Relaxed structures: AgHgPS4

In AgHgPS4, a fraction x of the Hg atoms was replaced by Cd. Every composition used one cell of 21 atoms with 3 of these sites, and the atoms and the lattice relaxed.

AgHgPS4 (I-4), relaxed in r2SCAN (VASP):
{"group": "I-4", "cell": {"a": 5.965, "c": 9.646}, "sites": [["Ag", "2b", 0, 0, 0.5], ["Hg", "2a", 0, 0, 0], ["P", "2d", 0, 0.5, 0.75], ["S", "8g", 0.2084, 0.7143, 0.6452]]}

Ag3CdHg2P3S12 (C2), relaxed in PBEsol (VASP):
{"group": "C2", "cell": {"a": 18.502, "b": 9.608, "c": 5.854, "beta": 108.44}, "sites": [["Ag", "2a", 0, 0.0008, 0], ["Ag", "4c", 0.1674, 0.4998, 0.664], ["Cd", "2a", 0, 0.5003, 0], ["Hg", "4c", 0.1664, 0.9995, 0.6657], ["P", "2b", 0, 0.2511, 0.5], ["P", "4c", 0.1668, 0.7494, 0.1666], ["S", "4c", 0.071, 0.147, 0.7927], ["S", "4c", 0.0734, 0.3555, 0.3595], ["S", "4c", 0.0923, 0.8529, 0.3047], ["S", "4c", 0.0962, 0.6432, 0.8766], ["S", "4c", 0.2385, 0.6477, 0.4612], ["S", "4c", 0.2405, 0.8539, 0.0276]]}

Ag3CdHg2P3S12 (C2), relaxed in HSE06 (VASP):
{"group": "C2", "cell": {"a": 19.027, "b": 9.623, "c": 6.0, "beta": 108.37}, "sites": [["Ag", "2a", 0, 0.9995, 0], ["Ag", "4c", 0.1672, 0.4991, 0.6638], ["Cd", "2a", 0, 0.5011, 0], ["Hg", "4c", 0.1664, 0.0003, 0.6658], ["P", "2b", 0, 0.2508, 0.5], ["P", "4c", 0.1669, 0.7496, 0.1666], ["S", "4c", 0.0689, 0.1445, 0.7784], ["S", "4c", 0.0691, 0.3574, 0.3612], ["S", "4c", 0.0968, 0.8549, 0.3041], ["S", "4c", 0.0984, 0.6415, 0.8908], ["S", "4c", 0.2362, 0.8564, 0.0287], ["S", "4c", 0.2365, 0.6456, 0.4466]]}

Ag3Cd2HgP3S12 (C2), relaxed in PBEsol (VASP):
{"group": "C2", "cell": {"a": 18.524, "b": 9.573, "c": 5.86, "beta": 108.44}, "sites": [["Ag", "2b", 0, 0.6673, 0.5], ["Ag", "4c", 0.166, 0.1662, 0.1625], ["Cd", "4c", 0.1669, 0.6666, 0.1661], ["Hg", "2b", 0, 0.1674, 0.5], ["P", "2a", 0, 0.4177, 0], ["P", "4c", 0.1666, 0.9161, 0.6665], ["S", "4c", 0.0712, 0.5222, 0.8509], ["S", "4c", 0.074, 0.3135, 0.2863], ["S", "4c", 0.0936, 0.8109, 0.3798], ["S", "4c", 0.095, 0.0184, 0.8173], ["S", "4c", 0.237, 0.0231, 0.5178], ["S", "4c", 0.2403, 0.8119, 0.9536]]}

Ag3Cd2HgP3S12 (C2), relaxed in HSE06 (VASP):
{"group": "C2", "cell": {"a": 19.058, "b": 9.589, "c": 6.011, "beta": 108.38}, "sites": [["Ag", "2b", 0, 0.6656, 0.5], ["Ag", "4c", 0.1661, 0.1662, 0.1696], ["Cd", "4c", 0.167, 0.6675, 0.1676], ["Hg", "2b", 0, 0.1666, 0.5], ["P", "2a", 0, 0.9159, 0], ["P", "4c", 0.1664, 0.4171, 0.6667], ["S", "4c", 0.069, 0.8093, 0.2769], ["S", "4c", 0.0696, 0.0223, 0.8628], ["S", "4c", 0.097, 0.3124, 0.3872], ["S", "4c", 0.0978, 0.5248, 0.8053], ["S", "4c", 0.2347, 0.3081, 0.9419], ["S", "4c", 0.2359, 0.5233, 0.5286]]}

AgCdPS4 (C2), relaxed in r2SCAN (VASP):
{"group": "C2", "cell": {"a": 8.477, "b": 9.519, "c": 5.994, "beta": 135.0}, "sites": [["Ag", "2a", 0, 0.0001, 0], ["Cd", "2a", 0, 0.4999, 0], ["P", "2b", 0, 0.75, 0.5], ["S", "4c", 0.2082, 0.8569, 0.9196], ["S", "4c", 0.2113, 0.6431, 0.503]]}

AgCdPS4 (C2), relaxed in PBEsol (VASP):
{"group": "C2", "cell": {"a": 8.294, "b": 9.541, "c": 5.865, "beta": 135.0}, "sites": [["Ag", "2a", 0, 0.9998, 0], ["Cd", "2a", 0, 0.5001, 0], ["P", "2b", 0, 0.25, 0.5], ["S", "4c", 0.2132, 0.1449, 0.9331], ["S", "4c", 0.2199, 0.3551, 0.5066]]}
